Relaxed structures: Hg2Zn2S3Te

Shear strain was applied to Hg2Zn2S3Te between [1-100] and [0001]. The strain is the decrease of the right angle between them, in hundredths of a radian. Indices refer to the conventional cell of the ordered crystal (P3m1). Only the atoms relaxed in the strained cells.

Hg2Zn2S3Te (P3m1), relaxed in r2SCAN (VASP):
{"group": "P3m1", "cell": {"a": 4.08, "c": 13.781}, "sites": [["Hg", "1a", 0, 0, 0.4802], ["Hg", "1b", "1/3", "2/3", 0.7326], ["S", "1a", 0, 0, 0.2946], ["S", "1b", "1/3", "2/3", 0.5519], ["S", "1c", "2/3", "1/3", 0.0767], ["Te", "1a", 0, 0, 0.8379], ["Zn", "1a", 0, 0, 0.0294], ["Zn", "1c", "2/3", "1/3", 0.2466]]}

Hg2Zn2S3Te (P3m1), +2.25% shear strain between [1-100] and [0001], relaxed in PBE (VASP):
{"group": "Cm", "cell": {"a": 7.157, "b": 4.132, "c": 13.898, "beta": 91.29}, "sites": [["Hg", "2a", 0.1752, 0.5, 0.7328], ["Hg", "2a", 0.4956, 0.5, 0.4808], ["S", "2a", 0.0002, 0, 0.2948], ["S", "2a", 0.1658, 0.5, 0.5513], ["S", "2a", 0.3284, 0, 0.0764], ["Te", "2a", 0.0093, 0, 0.8374], ["Zn", "2a", 0.3326, 0, 0.2468], ["Zn", "2a", 0.4929, 0.5, 0.0297]]}

Hg2Zn2S3Te (P3m1), +4.5% shear strain between [1-100] and [0001], relaxed in PBE (VASP):
{"group": "Cm", "cell": {"a": 7.158, "b": 4.132, "c": 13.901, "beta": 92.58}, "sites": [["Hg", "2a", 0.1794, 0.5, 0.7327], ["Hg", "2a", 0.4914, 0.5, 0.4806], ["S", "2a", 0.0017, 0, 0.2948], ["S", "2a", 0.165, 0.5, 0.5511], ["S", "2a", 0.3257, 0, 0.0764], ["Te", "2a", 0.0155, 0, 0.8379], ["Zn", "2a", 0.3332, 0, 0.2468], ["Zn", "2a", 0.4881, 0.5, 0.0296]]}

Hg2Zn2S3Te (P3m1), +6.75% shear strain between [1-100] and [0001], relaxed in PBE (VASP):
{"group": "Cm", "cell": {"a": 7.161, "b": 4.132, "c": 13.905, "beta": 93.87}, "sites": [["Hg", "2a", 0.1796, 0.5, 0.7327], ["Hg", "2a", 0.4875, 0.5, 0.4804], ["S", "2a", 0.0042, 0, 0.295], ["S", "2a", 0.1643, 0.5, 0.5509], ["S", "2a", 0.3249, 0, 0.0763], ["Te", "2a", 0.0188, 0, 0.8383], ["Zn", "2a", 0.3352, 0, 0.2469], ["Zn", "2a", 0.4855, 0.5, 0.0296]]}

Hg2Zn2S3Te (P3m1), +6.75% shear strain between [1-100] and [0001], relaxed in r2SCAN (VASP):
{"group": "Cm", "cell": {"a": 7.071, "b": 4.08, "c": 13.791, "beta": 93.87}, "sites": [["Hg", "2a", 0.1786, 0.5, 0.7327], ["Hg", "2a", 0.4835, 0.5, 0.4795], ["S", "2a", 0.0088, 0, 0.2951], ["S", "2a", 0.1623, 0.5, 0.5514], ["S", "2a", 0.3249, 0, 0.0767], ["Te", "2a", 0.0183, 0, 0.839], ["Zn", "2a", 0.3394, 0, 0.2467], ["Zn", "2a", 0.4842, 0.5, 0.029]]}
